Trigonal La3Co2 from first principles

This crystal was modelled from La3Ir2 (R-3) by replacing Ir by Co.

How was it computed?
VASP relaxed the cell in r2SCAN, with PBE PAW potentials (Co, La), a 450 eV cutoff, Gaussian smearing of 0.1 eV. A copy was also relaxed with PBEsol (VASP) and the machine-learned potential PET-OMat-S.

Computing times, on virtual CPUs of a shared Intel Xeon server
Method | k-points | One run
r2SCAN (VASP) | 4×4×4 | 5.3 min on 12 CPUs
PBEsol (VASP) | 4×4×4 | 3.6 min on 6 CPUs
SCAN (VASP) | 4×4×4 | 16 min on 4 CPUs
PET-OMat-S | n/a | under 1 s on 1 CPU
One run is the wall time to compute the 15-atom cell from scratch, at fixed geometry with those k-points, plus any analysis of its bands, orbitals and charges, which differs between methods.

The properties listed below are for a state with no moment on Co. The density of states is a broadened average over interpolated bands, and can be 20% or more from the value at the Fermi level itself.

What does the calculation predict?
Property | r2SCAN | PBEsol | PET-OMat-S
Formation energy (eV/atom) | 0.062 | −0.063 | −0.076
Volume per atom (Å³) | 25.00 | 23.00 | 24.78
Density of states within 0.4 eV of E_F (states/eV per atom) | 1.01 | 1.01 | n/a

It has no band gap in r2SCAN, and the states at the Fermi level are mainly Co d and La d. LDA in the program GPAW has no result, as it didn't converge within the allowed steps.

What is known of its stability?
At 0 K, PET-OMat-S finds almost no stiffness against one strain. In r2SCAN it is unstable against its elements.

Where are the atoms?
Trigonal, R-3 (No. 148, hexagonal axes), with a = 8.966 Å, c = 16.156 Å
La 3a (0, 0, 0), 6c (0, 0, 0.2164), 18f (0.0604, 0.4365, 0.2592)
Co 18f (0.3175, 0.0914, 0.1054)